Crystal record: TaNb2Si9C12 (P31m)

This crystal was derived from TaSi3C4 (P3m1; itself made from SiC by substitution) by replacing 66.7% of the Ta by Nb in an ordered pattern.

How was it computed?
The geometry is from PBE (VASP, 520 eV cutoff) under symmetry constraints. Values from the machine-learned potential SevenNet-l3i5 follow a separate relaxation.

Computing times, on virtual CPUs of a shared server
Method | k-points | One run
PBE (VASP) | 6×6×3 | 5.2 min on 1 CPU
SevenNet-l3i5 | n/a | 1.8 s on 1 CPU
One run is the wall time to compute the 24-atom cell from scratch, at fixed geometry with those k-points, plus any analysis of its bands, orbitals and charges, which differs between methods.

The density of states is a broadened average over interpolated bands, and can be 20% or more from the value at the Fermi level itself. The formation energy's elemental references include diamond-cubic C.

Where are the atoms?
data_TaNb2Si9C12
_symmetry_space_group_name_H-M 'P31m'
_symmetry_Int_Tables_number 157
_cell_length_a 5.474
_cell_length_b 5.474
_cell_length_c 10.629
_cell_angle_alpha 90
_cell_angle_beta 90
_cell_angle_gamma 120
loop_
_atom_site_label
_atom_site_fract_x
_atom_site_fract_y
_atom_site_fract_z
C1 0 0.6667 0.7433
C2 0 0.3317 0.2721
C3 0.3333 0.6667 0.5066
C4 0 0 0.5073
C5 0.3333 0.6667 0.98
C6 0 0 0.9803
Si1 0 0.666 0.9261
Si2 0 0.3328 0.4502
Si3 0.3333 0.6667 0.6883
Si4 0 0 0.6885
Nb1 0.3333 0.6667 0.1856
Ta1 0 0 0.1839

What does the calculation predict?
Formation energy (eV/atom): PBE gives −0.045, SevenNet-l3i5 gives −0.109
Volume per atom (Å³): PBE gives 11.49, SevenNet-l3i5 gives 11.35
Bulk modulus (GPa): SevenNet-l3i5 gives 192
Density of states within 0.4 eV of E_F (states/eV per atom): PBE gives 0.30

It has no band gap in PBE, and the states at the Fermi level are mainly Nb d and Ta d.

What is known of its stability?
At 0 K, SevenNet-l3i5 finds no imaginary vibration at the zone centre.